Relaxed structures: RuCuAl2

In RuCuAl2, one Al atom in 16 was replaced by Si, Ga or Sn. All runs used one cell of 32 atoms, in which the atoms and the lattice relaxed.

Si substituting for Al in RuCuAl2 (P4/mmm), 1 in 16, relaxed in PBEsol:
{"group": "I4mm", "cell": {"a": 8.576, "c": 11.297}, "sites": [["Al", "2a", 0, 0, 0.3779], ["Al", "2a", 0, 0, 0.6211], ["Al", "2a", 0, 0, 0.8759], ["Al", "4b", 0, 0.5, 0.1223], ["Al", "4b", 0, 0.5, 0.3776], ["Al", "8c", 0.2476, 0.2476, 0.6226], ["Al", "8c", 0.2494, 0.2494, 0.8782], ["Cu", "8d", 0, 0.2447, 0.2486], ["Cu", "8d", 0, 0.249, 0.7506], ["Ru", "8d", 0, 0.2461, 0.0032], ["Ru", "8d", 0, 0.2506, 0.499], ["Si", "2a", 0, 0, 0.1162]]}

Ga substituting for Al in RuCuAl2 (P4/mmm), 1 in 16, relaxed in PBEsol:
{"group": "I4mm", "cell": {"a": 8.605, "c": 11.285}, "sites": [["Al", "2a", 0, 0, 0.3782], ["Al", "2a", 0, 0, 0.6216], ["Al", "2a", 0, 0, 0.8784], ["Al", "4b", 0, 0.5, 0.1209], ["Al", "4b", 0, 0.5, 0.3788], ["Al", "8c", 0.2489, 0.2489, 0.6213], ["Al", "8c", 0.2497, 0.2497, 0.8783], ["Cu", "8d", 0, 0.2504, 0.7499], ["Cu", "8d", 0, 0.2518, 0.2499], ["Ga", "2a", 0, 0, 0.1257], ["Ru", "8d", 0, 0.2496, 0.4993], ["Ru", "8d", 0, 0.2497, 0.0003]]}

Sn substituting for Al in RuCuAl2 (P4/mmm), 1 in 16, relaxed in PBEsol:
{"group": "I4mm", "cell": {"a": 8.632, "c": 11.399}, "sites": [["Al", "2a", 0, 0, 0.3809], ["Al", "2a", 0, 0, 0.6224], ["Al", "2a", 0, 0, 0.8747], ["Al", "4b", 0, 0.5, 0.1182], ["Al", "4b", 0, 0.5, 0.3809], ["Al", "8c", 0.2469, 0.2469, 0.6203], ["Al", "8c", 0.2499, 0.2499, 0.8778], ["Cu", "8d", 0, 0.2549, 0.7493], ["Cu", "8d", 0, 0.2668, 0.2522], ["Ru", "8d", 0, 0.2492, 0.4988], ["Ru", "8d", 0, 0.2505, 0.9986], ["Sn", "2a", 0, 0, 0.1354]]}
